Computed properties of CaCdAsI (P-6m2)

CaCdAsI was modelled from MgCdAsCl (P3m1; itself made from CdSe by substitution) by replacing Mg by Ca, then replacing Cl by I.

Method
Structure relaxed by PBEsol in the program VASP. Also run on that structure: the hybrid PBEsol0 (VASP). Relaxed separately: the machine-learned potential MACE-MPA-0 and SCAN (GPAW).

Computing times, on virtual CPUs of a shared server
Method | k-points | One run
PBEsol (VASP) | 7×7×5 | not given
SCAN (GPAW) | 7×7×5 | 2.6 min on 2 CPUs
PBEsol0 (VASP) | 4×4×3 | not given
MACE-MPA-0 | n/a | under 1 s on 1 CPU
One run is the wall time to compute the 4-atom cell from scratch, at fixed geometry with those k-points, plus any analysis of its bands, orbitals and charges, which differs between methods.

Spin-orbit coupling is left out of the properties listed below, though the crystal holds I. The formation energy's elemental references include the I2 molecule.

Properties
Method | Band gap (eV) | Formation energy (eV/atom) | Volume per atom (Å³) | Highest TO phonon at Γ (cm⁻¹)
PBEsol | 0.00 | −0.620 | 33.52 | 229
PBEsol0 | 0.44 | n/a | n/a | n/a
MACE-MPA-0 | n/a | −0.663 | 34.53 | 204
SCAN | 0.00 | −0.722 | 34.36 | n/a

It has no band gap in PBEsol.

Stability
At 0 K, PBEsol finds it unstable, with imaginary vibration at the zone centre (down to 62i cm⁻¹).

Structure
{"space_group": "P-6m2 (No. 187)", "abc_angstrom": [5.019, 5.019, 6.147], "angles": [90, 90, 120], "sites": [["Ca", "1f", 0.6667, 0.3333, 0.5], ["I", "1b", 0, 0, 0.5], ["As", "1e", 0.6667, 0.3333, 0], ["Cd", "1a", 0, 0, 0]]}

Ca has 2 As at 3.07 and 3 I at 2.90 Å; Cd has 3 As at 2.90 and 2 I at 3.07 Å.